Crystal record: Cd5SeTe4 (I4/mmm)

This crystal was derived from Pb5SeTe4 (I4/mmm) by replacing Pb by Cd.

How was it computed?
Our DFT code relaxed the cell in PBEsol, with our DFT code's soft PAW datasets, plane waves to 420 eV, Gaussian smearing of 0.1 eV. That geometry also served for r2SCAN (VASP). A copy was also relaxed with the machine-learned potential MACE-MPA-0.

Computing times, on virtual CPUs of a shared Intel Xeon (Granite Rapids) server
Method | k-points | One run
PBEsol (our DFT code) | 7×7×7 | 2.9 min on 1 CPU
r2SCAN (VASP) | 7×7×7 | not given
HSE06 (our DFT code) | 4×4×4 | 2.1 min on 6 CPUs
MACE-MPA-0 | n/a | under 1 s on 1 CPU
One run is the wall time to compute the 10-atom cell from scratch, at fixed geometry with those k-points, plus any analysis of its bands, orbitals and charges, which differs between methods.

A machine-learned potential finds that this structure, once disturbed, distorts and gains at least 39 meV per atom. The density of states is a broadened average over interpolated bands, and can be 20% or more from the value at the Fermi level itself.

What does the calculation predict?
Formation energy (eV/atom): PBEsol gives −0.291, MACE-MPA-0 gives −0.338
Volume per atom (Å³): PBEsol gives 26.11, MACE-MPA-0 gives 28.05
Bulk modulus (GPa): PBEsol gives 58, MACE-MPA-0 gives 43
Density of states at E_F (states/eV per atom): PBEsol gives 0.39, r2SCAN gives 0.29
Shear modulus (GPa): PBEsol gives 24, MACE-MPA-0 gives 19

It has no band gap in PBEsol, and the states at the Fermi level are mainly Te p.

What is known of its stability?
At 0 K, PBEsol finds a vibration that is very soft or unstable.

Where are the atoms?
The crystal is tetragonal (I4/mmm). Its primitive cell in POSCAR format:
Cd5SeTe4
1.0
0 -4.1864 0
-4.1864 0 0
-2.0932 -2.0932 -14.8985
Se Te Cd
1 4 5
Direct
0.5 0.5 0
0.902 0.902 0.196
0.3021 0.3021 0.3958
0.6979 0.6979 0.6042
0.098 0.098 0.804
0.2012 0.2012 0.5977
0.4063 0.4063 0.1875
0.7988 0.7988 0.4023
0.5937 0.5937 0.8125
0 0 0